Crystal record: Rb4IBr3 (Pm-3m)

Rb4IBr3 was built from RbI (Fm-3m) by replacing 75% of the I by Br in an ordered pattern.

Method
PBEsol: plane-wave DFT (Quantum ESPRESSO), gave the structure
HSEsol: hybrid DFT (VASP), at the PBEsol geometry
PET-OMAD-S: machine-learned potential, relaxed for itself

Computing times, on virtual CPUs of a shared server
Method | k-points | One run
PBEsol (Quantum ESPRESSO) | 4×4×4 | 2.5 min on 2 CPUs
HSEsol (VASP) | 2×2×2 | not given
PET-OMAD-S | n/a | under 1 s on 1 CPU
One run is the wall time to compute the 8-atom cell from scratch, at fixed geometry with those k-points, plus any analysis of its bands, orbitals and charges, which differs between methods.

Spin-orbit coupling is left out of the properties listed below, though the crystal holds I. The formation energy's elemental references include the Br2 molecule and the I2 molecule. The thermal expansion is from quasi-harmonic theory to first order, for the perfect crystal. Against 85 measured crystals, PBEsol's mean coefficient was typically 8% off in insulators and 12% in metals, mostly too low, and one time in ten a quarter off or more. The phonons were computed in supercells, with k-meshes of their own. The learned potential's expansion is only a rough guide: typically 10% off PBEsol's, and at times a third or more.

Properties
Property | PBEsol | HSEsol | PET-OMAD-S
Band gap (eV) | 4.03 | 5.13 | n/a
Formation energy (eV/atom) | −1.801 | n/a | −1.771
Volume per atom (Å³) | 42.44 | n/a | 42.42
Mean linear thermal expansion coefficient at 300 K (10⁻⁶/K) | 42.6 | n/a | 48.9

In PBEsol the gap is direct in this ordered cell; the valence edge is mainly I p and Br p.

Stability
At 0 K, PBEsol finds no imaginary vibration at the zone centre. Its PBEsol energy of mixing from RbI and RbBr in the Fm-3m structure is +13 meV/atom.

Structure
The crystal is cubic (Pm-3m). Its primitive cell in extended XYZ format, in Å:
8
Lattice="-6.9762 0 0 0 0 6.9762 0 6.9762 0" pbc="T T T"
Rb 0 0 0
Rb 0 3.488 3.488
Rb -3.488 3.488 0
Rb -3.488 0 3.488
Br -3.488 3.488 3.488
Br -3.488 0 0
Br 0 0 3.488
I 0 3.488 0